Relaxed structures: LaY3Se4

In LaY3Se4, a fraction x of the Y atoms was replaced by Bi. Every composition used one cell of 8 atoms with 3 of these sites, and the atoms and the lattice relaxed.

LaY3Se4 (Pm-3m), relaxed in PBE (GPAW):
{"group": "Pm-3m", "cell": {"a": 5.861}, "sites": [["La", "1a", 0, 0, 0], ["Se", "1b", 0.5, 0.5, 0.5], ["Se", "3d", 0, 0, 0.5], ["Y", "3c", 0, 0.5, 0.5]]}

LaY2BiSe4 (P4/mmm), unstable to distortion according to a learned potential, relaxed in PBE (GPAW):
{"group": "P4/mmm", "cell": {"a": 5.99, "c": 5.99}, "sites": [["Bi", "1c", 0.5, 0.5, 0], ["La", "1a", 0, 0, 0], ["Se", "1b", 0, 0, 0.5], ["Se", "1d", 0.5, 0.5, 0.5], ["Se", "2f", 0, 0.5, 0], ["Y", "2e", 0, 0.5, 0.5]]}

LaY2BiSe4 (P4/mmm), unstable to distortion according to a learned potential, relaxed in r2SCAN (VASP):
{"group": "P4/mmm", "cell": {"a": 5.98, "c": 5.982}, "sites": [["Bi", "1c", 0.5, 0.5, 0], ["La", "1a", 0, 0, 0], ["Se", "1b", 0, 0, 0.5], ["Se", "1d", 0.5, 0.5, 0.5], ["Se", "2f", 0, 0.5, 0], ["Y", "2e", 0, 0.5, 0.5]]}

LaYBi2Se4 (P4/mmm), unstable to distortion according to a learned potential, relaxed in PBE (CP2K):
{"group": "P4/mmm", "cell": {"a": 6.091, "c": 6.167}, "sites": [["Bi", "2e", 0, 0.5, 0.5], ["La", "1a", 0, 0, 0], ["Se", "1b", 0, 0, 0.5], ["Se", "1d", 0.5, 0.5, 0.5], ["Se", "2f", 0, 0.5, 0], ["Y", "1c", 0.5, 0.5, 0]]}

LaBi3Se4 (Pm-3m), unstable to distortion according to a learned potential, relaxed in PBE (GPAW):
{"group": "Pm-3m", "cell": {"a": 6.198}, "sites": [["Bi", "3c", 0, 0.5, 0.5], ["La", "1a", 0, 0, 0], ["Se", "1b", 0.5, 0.5, 0.5], ["Se", "3d", 0, 0, 0.5]]}
